Relaxed structures from a DFT study of interstitial Na in Al2O3 (R-3c)

They can include metastable forms and reference structures, such as a clean host or a free molecule. Learned potentials proposed many of the starting structures, and made any amorphous part.

A periodic cell (Al32NaO48, charge +1), relaxed in r2SCAN:
81
Lattice="-4.7595 -8.2436 0 -9.5189 0 0 -4.7595 -2.7479 -8.6638" pbc="T T T"
Al -9.521 -8.256 -8.438
Al -11.906 -4.115 -8.438
Al -7.127 -4.121 -8.439
Al -14.278 -8.245 -8.293
O -8.602 -9.613 -7.576
O -11.164 -8.365 -7.583
O -8.767 -6.756 -7.647
O -10.985 -5.519 -7.647
O -6.212 -5.489 -7.582
O -13.541 -4.233 -7.576
O -8.802 -4.216 -7.647
O -11.18 -2.636 -7.583
O -6.413 -2.645 -7.576
O -13.351 -9.625 -7.543
O -15.936 -8.359 -7.543
O -13.547 -6.751 -7.544
Al -11.891 -6.885 -6.741
Al -7.13 -6.86 -6.741
Al -9.534 -2.749 -6.741
Al -4.759 -2.75 -6.747
Al -9.519 -5.497 -6.528
Al -16.665 -9.61 -6.25
Al -11.904 -9.629 -6.25
Al -14.266 -5.496 -6.25
O -10.419 -6.899 -5.493
O -7.855 -5.579 -5.493
O -10.282 -4.018 -5.493
O -10.261 -9.75 -5.416
O -15.008 -9.733 -5.407
O -12.626 -8.135 -5.406
O -7.878 -8.116 -5.398
O -15.2 -6.869 -5.407
O -12.607 -5.611 -5.398
O -5.468 -4.015 -5.416
O -8.072 -2.766 -5.398
O -12.829 -2.729 -5.416
Al -9.532 -8.291 -4.59
Al -14.279 -8.245 -4.569
Al -11.932 -4.09 -4.59
Al -7.094 -4.112 -4.59
Na -9.519 -5.497 -4.332
Al -11.944 -6.883 -4.073
Al -7.106 -6.905 -4.074
Al -9.505 -2.703 -4.072
Al -4.759 -2.75 -4.094
O -10.966 -8.228 -3.265
O -6.431 -5.383 -3.266
O -3.837 -4.125 -3.256
O -11.159 -2.879 -3.265
O -6.411 -2.859 -3.257
O -4.029 -1.262 -3.256
O -6.208 -8.265 -3.247
O -13.57 -6.98 -3.247
O -8.755 -6.977 -3.17
O -11.183 -5.416 -3.169
O -8.618 -4.096 -3.169
O -8.776 -1.245 -3.247
Al -4.771 -5.499 -2.414
Al -7.134 -1.365 -2.413
Al -2.373 -1.385 -2.414
Al -9.518 -5.499 -2.136
Al -14.278 -8.245 -1.915
Al -9.503 -8.246 -1.922
Al -11.907 -4.135 -1.922
Al -7.146 -4.11 -1.922
O -7.857 -8.358 -1.08
O -12.624 -8.35 -1.087
O -5.497 -6.762 -1.087
O -12.826 -5.506 -1.081
O -5.49 -4.244 -1.12
O -7.873 -2.63 -1.08
O -3.102 -2.636 -1.12
O -10.435 -1.382 -1.087
O -5.686 -1.37 -1.12
O -10.235 -6.779 -1.016
O -8.052 -5.476 -1.016
O -10.269 -4.239 -1.016
Al -4.76 -2.75 -0.37
Al -11.91 -6.874 -0.224
Al -7.131 -6.88 -0.224
Al -9.516 -2.738 -0.224

A periodic cell (Al76NaO114, charge +1), relaxed in r2SCAN:
191
Lattice="7.1392 9.6176 4.3319 11.8987 -1.3739 -4.3319 -4.7595 10.9915 -4.3319" pbc="T T T"
O 7.869 8.132 -7.579
O 5.487 9.731 -7.584
O 8.07 10.978 -7.575
Al 7.141 9.612 -6.732
Al 7.137 6.876 -6.264
Al 9.523 10.992 -6.253
Al 4.77 10.979 -6.245
O 8.755 4.228 -5.495
O 6.208 5.509 -5.421
O 10.965 5.485 -5.405
O 4.031 6.76 -5.416
O 8.791 6.758 -5.412
O 1.653 8.358 -5.416
O 6.409 8.356 -5.417
O 11.168 8.351 -5.413
O 3.838 9.617 -5.417
O 8.597 9.619 -5.414
O 1.654 10.883 -5.42
O 6.416 10.878 -5.4
O 11.169 10.878 -5.412
O 8.786 12.478 -5.42
O 10.973 13.739 -5.416
O 8.789 15.003 -5.417
O 4.043 12.456 -5.345
O 6.229 13.76 -5.345
Al 11.944 4.139 -4.586
Al 7.102 4.153 -4.586
Al 0.003 8.248 -4.573
Al 4.759 8.242 -4.574
Al 9.519 8.256 -4.573
Al 2.367 12.356 -4.552
Al 7.154 12.359 -4.552
Al 11.894 12.366 -4.572
Al 9.52 16.487 -4.573
Na 9.519 2.751 -4.333
Al 11.935 1.344 -4.078
Al 4.749 5.502 -4.091
Al 9.527 5.544 -4.077
Al -2.38 9.619 -4.091
Al 2.377 9.613 -4.091
Al 7.141 9.612 -4.087
Al 11.897 9.617 -4.091
Al 9.524 13.739 -4.091
Al 11.899 17.849 -4.09
Al 4.759 13.739 -3.966
O 8.072 0.011 -3.259
O 12.612 2.864 -3.259
O 5.683 4.123 -3.251
O 3.107 5.385 -3.25
O 7.872 5.37 -3.259
O 12.627 5.383 -3.251
O 5.49 6.977 -3.251
O 3.303 8.242 -3.251
O 5.488 9.5 -3.252
O -1.657 13.63 -3.25
O 10.248 15.226 -3.251
O 15.001 15.228 -3.263
O 8.067 16.49 -3.252
O 10.25 17.753 -3.251
O 10.282 1.269 -3.17
O 7.856 2.827 -3.17
O 10.419 4.15 -3.17
O 0.726 6.979 -3.244
O 10.255 6.996 -3.243
O -1.459 8.244 -3.247
O 8.063 8.238 -3.25
O 12.821 8.245 -3.247
O 0.727 9.503 -3.248
O 10.249 9.506 -3.248
O -1.651 11.102 -3.248
O 3.1 11.092 -3.244
O 7.875 11.097 -3.247
O 12.628 11.102 -3.247
O 0.913 12.362 -3.247
O 5.689 12.354 -3.223
O 10.445 12.365 -3.248
O 3.095 13.627 -3.223
O 7.881 13.626 -3.244
O 12.631 13.626 -3.244
O 5.495 15.237 -3.223
O 12.821 16.486 -3.25
Al 4.754 2.749 -2.4
Al 14.276 2.749 -2.406
Al -2.39 6.882 -2.419
Al 2.382 6.874 -2.41
Al 7.139 6.867 -2.406
Al 11.903 6.874 -2.4
Al -0.005 10.986 -2.405
Al 4.755 10.973 -2.409
Al 9.527 10.99 -2.405
Al 14.273 10.976 -2.419
Al 2.366 15.127 -2.409
Al 7.157 15.118 -2.409
Al 11.894 15.113 -2.41
Al 9.522 19.237 -2.406
Al 9.519 2.748 -2.13
Al 4.757 -0.004 -1.922
Al 2.386 4.12 -1.932
Al 7.124 4.119 -1.913
Al 11.904 4.137 -1.913
Al -0.003 8.242 -1.926
Al 4.762 8.236 -1.927
Al 9.516 8.247 -1.921
Al 14.274 8.239 -1.932
Al 2.361 12.36 -1.923
Al 7.153 12.352 -1.922
Al 11.902 12.364 -1.926
Al -0.007 16.488 -1.926
Al 4.764 16.506 -1.923
Al 9.523 16.493 -1.927
O -0.716 4.044 -1.162
O 15.758 10.965 -1.162
O 4.032 1.485 -1.082
O 1.456 2.748 -1.081
O 6.212 2.743 -1.069
O 4.031 4.011 -1.085
O 1.667 5.608 -1.089
O 6.41 5.606 -1.085
O 11.169 5.614 -1.068
O 15.928 5.607 -1.084
O 3.838 6.869 -1.084
O 8.597 6.865 -1.088
O 13.356 6.868 -1.085
O 1.647 8.128 -1.082
O 6.412 8.129 -1.084
O 11.168 8.131 -1.082
O 15.922 8.118 -1.089
O 4.029 9.72 -1.085
O 8.792 9.729 -1.08
O 13.551 9.73 -1.08
O 1.452 10.988 -1.08
O 6.222 10.979 -1.088
O 10.981 10.991 -1.081
O 4.024 12.241 -1.109
O 13.565 12.25 -1.073
O 8.795 12.251 -1.08
O 11.176 13.849 -1.082
O 1.638 13.853 -1.088
O 6.424 13.852 -1.109
O 3.83 15.125 -1.109
O 8.605 15.116 -1.085
O 1.644 16.382 -1.085
O 6.418 16.386 -1.088
O 4.031 17.979 -1.08
O 6.216 19.237 -1.081
O 8.766 4.01 -1.013
Al 4.759 13.74 -0.366
Al 16.65 9.571 -0.255
Al 2.391 1.368 -0.242
Al 4.759 5.497 -0.242
Al 9.517 5.511 -0.22
Al 2.376 9.613 -0.245
Al 7.142 9.613 -0.241
Al 11.889 9.611 -0.242
Al 9.525 13.738 -0.245
Al 2.378 17.867 -0.245
Al 4.754 2.75 0.245
Al 2.39 6.876 0.242
Al 7.136 6.874 0.241
Al 11.903 6.874 0.245
Al 4.761 10.976 0.22
Al 9.52 10.991 0.242
Al 2.366 15.12 0.221
Al 7.152 15.123 0.22
Al 14.233 10.974 0.254
O 5.512 12.478 1.013
O 3.29 13.718 1.013
O 5.476 15.023 1.013
O 5.483 4.237 1.08
O 3.297 5.496 1.081
O 8.056 5.508 1.088
O 5.486 6.758 1.081
O 10.249 6.767 1.085
O 3.11 8.355 1.082
O 7.866 8.358 1.084
O 12.632 8.359 1.082
O 5.681 9.622 1.088
O 10.44 9.618 1.084
O 3.11 10.873 1.069
O 7.868 10.881 1.085
O 12.611 10.879 1.089
O 10.247 12.476 1.085
O 8.067 13.744 1.068
Al 4.762 8.24 1.921
Al 9.516 8.251 1.927
Al 7.155 12.369 1.912
Al 4.759 13.74 2.13
Al 7.139 9.621 2.406
O 6.216 8.249 3.25
O 8.788 9.51 3.251
O 6.406 11.118 3.259

A periodic cell (Al32NaO48, charge +1), relaxed in HSE06:
81
Lattice="-4.7595 -8.2436 0 -9.5189 0 0 -4.7595 -2.7479 -8.6638" pbc="T T T"
Al -9.524 -8.26 -8.438
Al -11.909 -4.112 -8.437
Al -7.125 -4.12 -8.438
Al -14.279 -8.245 -8.287
O -8.764 -6.758 -7.659
O -10.988 -5.52 -7.658
O -8.804 -4.212 -7.657
O -8.6 -9.613 -7.574
O -11.167 -8.368 -7.582
O -6.208 -5.489 -7.584
O -13.542 -4.234 -7.573
O -11.181 -2.633 -7.582
O -6.414 -2.643 -7.574
O -13.348 -9.626 -7.542
O -15.941 -8.358 -7.541
O -13.546 -6.748 -7.542
Al -11.888 -6.884 -6.74
Al -7.133 -6.855 -6.74
Al -9.535 -2.751 -6.74
Al -4.759 -2.749 -6.746
Al -9.518 -5.498 -6.547
Al -16.666 -9.611 -6.245
Al -11.902 -9.631 -6.245
Al -14.268 -5.496 -6.245
O -10.416 -6.893 -5.494
O -7.862 -5.577 -5.494
O -10.28 -4.025 -5.496
O -15.008 -9.735 -5.406
O -10.256 -9.75 -5.413
O -12.624 -8.134 -5.408
O -7.878 -8.115 -5.4
O -15.203 -6.87 -5.406
O -12.605 -5.611 -5.4
O -5.467 -4.012 -5.414
O -8.074 -2.769 -5.399
O -12.832 -2.733 -5.413
Al -9.531 -8.288 -4.589
Al -14.278 -8.246 -4.575
Al -11.928 -4.092 -4.588
Al -7.095 -4.113 -4.588
Na -9.519 -5.497 -4.332
Al -11.942 -6.882 -4.075
Al -7.109 -6.902 -4.075
Al -9.507 -2.707 -4.074
Al -4.76 -2.749 -4.088
O -6.206 -8.262 -3.25
O -10.964 -8.226 -3.264
O -6.432 -5.383 -3.263
O -3.834 -4.125 -3.257
O -11.16 -2.879 -3.263
O -6.414 -2.861 -3.256
O -4.03 -1.259 -3.257
O -13.57 -6.982 -3.249
O -8.758 -6.97 -3.167
O -11.176 -5.418 -3.169
O -8.622 -4.102 -3.169
O -8.781 -1.245 -3.25
Al -4.77 -5.499 -2.418
Al -7.135 -1.364 -2.418
Al -2.372 -1.383 -2.418
Al -9.519 -5.497 -2.116
Al -14.278 -8.246 -1.917
Al -9.502 -8.244 -1.923
Al -11.905 -4.14 -1.924
Al -7.15 -4.11 -1.923
O -12.624 -8.352 -1.089
O -7.856 -8.361 -1.081
O -5.495 -6.761 -1.09
O -12.83 -5.506 -1.079
O -5.491 -4.247 -1.121
O -7.87 -2.627 -1.081
O -3.096 -2.637 -1.122
O -10.437 -1.382 -1.089
O -5.69 -1.368 -1.121
O -10.233 -6.783 -1.006
O -8.049 -5.475 -1.005
O -10.274 -4.237 -1.004
Al -4.759 -2.75 -0.377
Al -11.912 -6.875 -0.225
Al -7.128 -6.883 -0.225
Al -9.513 -2.736 -0.225

A periodic cell (Al32NaO48, net moment 1 μB), relaxed in HSE06:
81
Lattice="-4.7595 -8.2436 0 -9.5189 0 0 -4.7595 -2.7479 -8.6638" pbc="T T T"
Al -9.523 -8.254 -8.443
Al -11.904 -4.115 -8.442
Al -7.13 -4.123 -8.442
Al -14.279 -8.245 -8.218
O -8.602 -9.623 -7.591
O -11.154 -8.361 -7.565
O -8.776 -6.754 -7.646
O -10.98 -5.512 -7.646
O -6.22 -5.481 -7.566
O -13.55 -4.227 -7.59
O -8.801 -4.223 -7.645
O -11.183 -2.647 -7.566
O -6.404 -2.639 -7.591
O -13.338 -9.624 -7.536
O -15.943 -8.368 -7.535
O -13.554 -6.741 -7.537
Al -11.89 -6.865 -6.738
Al -7.149 -6.866 -6.738
Al -9.518 -2.759 -6.738
Al -4.759 -2.749 -6.749
Al -9.519 -5.497 -6.489
Al -16.661 -9.633 -6.253
Al -11.885 -9.615 -6.253
Al -14.29 -5.488 -6.254
O -7.86 -8.145 -5.458
O -10.423 -6.879 -5.48
O -12.641 -5.613 -5.458
O -7.871 -5.59 -5.479
O -10.264 -4.025 -5.481
O -8.057 -2.737 -5.457
O -15.002 -9.734 -5.413
O -10.241 -9.737 -5.427
O -12.628 -8.129 -5.414
O -15.205 -6.875 -5.413
O -5.486 -4.005 -5.428
O -12.829 -2.752 -5.427
Al -9.489 -8.284 -4.586
Al -14.278 -8.245 -4.569
Al -11.948 -4.129 -4.587
Al -7.119 -4.078 -4.586
Na -9.52 -5.497 -4.213
Al -11.961 -6.885 -4.088
Al -7.096 -6.917 -4.087
Al -9.5 -2.688 -4.087
Al -4.76 -2.748 -4.099
O -6.192 -8.283 -3.258
O -10.967 -8.221 -3.262
O -8.679 -7.183 -3.28
O -13.595 -6.984 -3.258
O -11.404 -5.379 -3.284
O -6.434 -5.388 -3.262
O -3.896 -4.097 -3.253
O -8.477 -3.927 -3.281
O -11.153 -2.878 -3.261
O -6.36 -2.821 -3.252
O -4.023 -1.325 -3.252
O -8.77 -1.222 -3.258
Al -4.776 -5.49 -2.427
Al -7.125 -1.363 -2.426
Al -2.377 -1.393 -2.426
Al -9.491 -8.251 -1.953
Al -9.516 -5.498 -1.971
Al -11.917 -4.145 -1.954
Al -7.147 -4.096 -1.954
Al -14.278 -8.245 -1.928
O -7.852 -8.364 -1.077
O -12.623 -8.35 -1.091
O -5.497 -6.762 -1.092
O -12.833 -5.508 -1.078
O -5.497 -4.245 -1.111
O -7.87 -2.623 -1.078
O -3.095 -2.642 -1.111
O -10.436 -1.383 -1.091
O -5.685 -1.363 -1.11
O -10.223 -6.821 -0.942
O -8.02 -5.446 -0.941
O -10.311 -4.228 -0.942
Al -4.759 -2.749 -0.361
Al -11.917 -6.88 -0.22
Al -7.122 -6.884 -0.22
Al -9.516 -2.729 -0.221

A periodic cell (Al32NaO48, charge +1), relaxed in DD-RSH-CAM:
81
Lattice="-4.7595 -8.2436 0 -9.5189 0 0 -4.7595 -2.7479 -8.6638" pbc="T T T"
Al -9.524 -8.258 -8.44
Al -11.908 -4.113 -8.439
Al -7.127 -4.119 -8.439
Al -14.279 -8.244 -8.287
O -8.768 -6.754 -7.656
O -10.983 -5.518 -7.655
O -8.805 -4.216 -7.654
O -8.597 -9.612 -7.576
O -11.169 -8.367 -7.582
O -6.207 -5.49 -7.585
O -13.543 -4.236 -7.574
O -11.181 -2.632 -7.583
O -6.415 -2.641 -7.575
O -13.348 -9.626 -7.541
O -15.94 -8.357 -7.539
O -13.546 -6.748 -7.54
Al -11.886 -6.883 -6.736
Al -7.134 -6.853 -6.736
Al -9.535 -2.752 -6.736
Al -4.759 -2.749 -6.747
Al -9.518 -5.498 -6.548
Al -16.665 -9.612 -6.247
Al -11.903 -9.63 -6.247
Al -14.269 -5.497 -6.247
O -10.417 -6.889 -5.488
O -7.865 -5.581 -5.488
O -10.275 -4.026 -5.491
O -10.256 -9.752 -5.415
O -15.006 -9.737 -5.405
O -12.624 -8.133 -5.407
O -7.877 -8.116 -5.398
O -15.205 -6.871 -5.405
O -12.606 -5.612 -5.398
O -5.466 -4.011 -5.416
O -8.074 -2.768 -5.397
O -12.834 -2.733 -5.415
Al -9.532 -8.291 -4.59
Al -14.277 -8.246 -4.571
Al -11.93 -4.09 -4.589
Al -7.091 -4.113 -4.589
Na -9.519 -5.497 -4.332
Al -11.946 -6.882 -4.074
Al -7.107 -6.905 -4.074
Al -9.505 -2.704 -4.073
Al -4.76 -2.749 -4.092
O -10.963 -8.226 -3.266
O -6.432 -5.382 -3.265
O -3.832 -4.124 -3.259
O -11.161 -2.879 -3.265
O -6.414 -2.863 -3.257
O -4.031 -1.257 -3.258
O -6.204 -8.262 -3.249
O -13.571 -6.983 -3.247
O -8.763 -6.968 -3.173
O -11.173 -5.414 -3.175
O -8.62 -4.106 -3.175
O -8.782 -1.243 -3.248
Al -4.769 -5.498 -2.415
Al -7.135 -1.365 -2.416
Al -2.373 -1.383 -2.416
Al -9.518 -5.497 -2.114
Al -14.279 -8.246 -1.917
Al -9.502 -8.242 -1.927
Al -11.904 -4.142 -1.928
Al -7.151 -4.111 -1.927
O -12.622 -8.354 -1.088
O -7.857 -8.363 -1.08
O -5.494 -6.76 -1.089
O -12.83 -5.505 -1.079
O -5.491 -4.247 -1.123
O -7.869 -2.627 -1.08
O -3.097 -2.638 -1.124
O -10.44 -1.383 -1.087
O -5.689 -1.368 -1.123
O -10.232 -6.779 -1.01
O -8.054 -5.477 -1.007
O -10.27 -4.24 -1.007
Al -4.758 -2.75 -0.377
Al -11.911 -6.875 -0.224
Al -7.129 -6.882 -0.224
Al -9.514 -2.737 -0.224

A periodic cell (Al32NaO48, net moment 1 μB), relaxed in DD-RSH-CAM:
81
Lattice="-4.7595 -8.2436 0 -9.5189 0 0 -4.7595 -2.7479 -8.6638" pbc="T T T"
Al -9.521 -8.252 -8.445
Al -11.903 -4.117 -8.445
Al -7.13 -4.123 -8.445
Al -14.278 -8.244 -8.192
O -8.598 -9.625 -7.595
O -11.154 -8.362 -7.565
O -8.781 -6.752 -7.643
O -10.977 -5.509 -7.643
O -6.22 -5.482 -7.565
O -13.553 -4.23 -7.595
O -8.799 -4.228 -7.643
O -11.182 -2.646 -7.565
O -6.405 -2.635 -7.594
O -13.338 -9.623 -7.53
O -15.941 -8.369 -7.53
O -13.555 -6.74 -7.531
Al -11.888 -6.863 -6.732
Al -7.152 -6.867 -6.731
Al -9.516 -2.763 -6.731
Al -4.759 -2.75 -6.75
Al -9.52 -5.496 -6.491
Al -16.657 -9.635 -6.254
Al -11.885 -9.61 -6.253
Al -14.293 -5.489 -6.253
O -7.857 -8.151 -5.462
O -10.425 -6.87 -5.479
O -12.648 -5.612 -5.464
O -7.877 -5.597 -5.478
O -10.257 -4.027 -5.479
O -8.052 -2.73 -5.462
O -14.998 -9.737 -5.408
O -10.238 -9.737 -5.429
O -12.628 -8.125 -5.408
O -15.209 -6.875 -5.408
O -5.49 -4.001 -5.429
O -12.83 -2.754 -5.43
Al -9.487 -8.284 -4.589
Al -14.279 -8.245 -4.565
Al -11.95 -4.131 -4.59
Al -7.122 -4.077 -4.589
Na -9.521 -5.497 -4.2
Al -11.963 -6.882 -4.088
Al -7.096 -6.921 -4.087
Al -9.496 -2.687 -4.086
Al -4.759 -2.749 -4.098
O -6.19 -8.283 -3.256
O -10.969 -8.224 -3.261
O -8.674 -7.207 -3.301
O -13.595 -6.987 -3.257
O -11.425 -5.371 -3.304
O -6.432 -5.388 -3.262
O -3.901 -4.096 -3.254
O -8.46 -3.912 -3.301
O -11.155 -2.876 -3.261
O -6.356 -2.817 -3.255
O -4.022 -1.331 -3.255
O -8.771 -1.22 -3.256
Al -4.778 -5.49 -2.426
Al -7.123 -1.362 -2.426
Al -2.376 -1.396 -2.425
Al -9.488 -8.253 -1.964
Al -11.921 -4.145 -1.965
Al -7.146 -4.091 -1.965
Al -14.278 -8.244 -1.928
Al -9.516 -5.499 -1.942
O -12.622 -8.351 -1.088
O -7.853 -8.365 -1.077
O -5.497 -6.76 -1.088
O -12.833 -5.506 -1.079
O -5.496 -4.243 -1.115
O -7.87 -2.623 -1.078
O -3.099 -2.643 -1.114
O -10.437 -1.382 -1.087
O -5.683 -1.364 -1.114
O -10.222 -6.813 -0.94
O -8.027 -5.449 -0.94
O -10.305 -4.232 -0.94
Al -4.76 -2.75 -0.362
Al -11.917 -6.881 -0.218
Al -7.121 -6.882 -0.217
Al -9.518 -2.729 -0.218
